BaSbAs (P21/m)

The starting structure is a calculated one from the Alexandria database (agm002066231).

Structure relaxed by r2SCAN in the program VASP. Relaxed separately: PBEsol (VASP) and the machine-learned potential MACE-MPA-0.

Computing times, on virtual CPUs of a shared Intel Xeon server
Method | k-points | One run
r2SCAN (VASP) | 9×9×4 | not given
r2SCAN (GPAW) | 9×9×4 | 5.5 min on 8 CPUs
PBEsol (VASP) | 9×9×4 | not given
OFR2 (VASP) | 9×9×4 | not given
TPSS (VASP) | 9×9×4 | not given
MACE-MPA-0 | n/a | under 1 s on 1 CPU
One run is the wall time to compute the 6-atom cell from scratch, at fixed geometry with those k-points, plus any analysis of its bands, orbitals and charges, which differs between methods.

The density of states is a broadened average over interpolated bands, and can be 20% or more from the value at the Fermi level itself. The k-mesh alone can make changes of about 3% in the density of states, so its trend here is hardly resolved.

Method | Formation energy (eV/atom) | Volume per atom (Å³) | Bulk modulus (GPa) | Density of states at E_F (states/eV per atom)
r2SCAN | −0.950 | 32.85 | n/a | 0.29
PBEsol | −0.808 | 31.18 | n/a | 0.32
MACE-MPA-0 | −0.775 | 33.27 | 33 | n/a

It has no band gap in r2SCAN, and the states at the Fermi level are mainly Sb p and As p. With 12×13×6 k-points in place of 9×9×4, r2SCAN gives a density of states at E_F of 0.34 states/eV per atom.

At 0 K, MACE-MPA-0 finds no imaginary vibration in a supercell of 48 atoms.

The crystal is monoclinic (P21/m). Its primitive cell in extended XYZ format, in Å:
6
Lattice="-0.9534 0 -4.5616 0 4.3369 0 9.9572 0 -0.0275" pbc="T T T"
As 8.838 3.253 -2.181
As 0.165 1.084 -2.408
Sb 4.22 3.253 -3.216
Sb 4.784 1.084 -1.373
Ba 1.926 3.253 -0.407
Ba 7.078 1.084 -4.183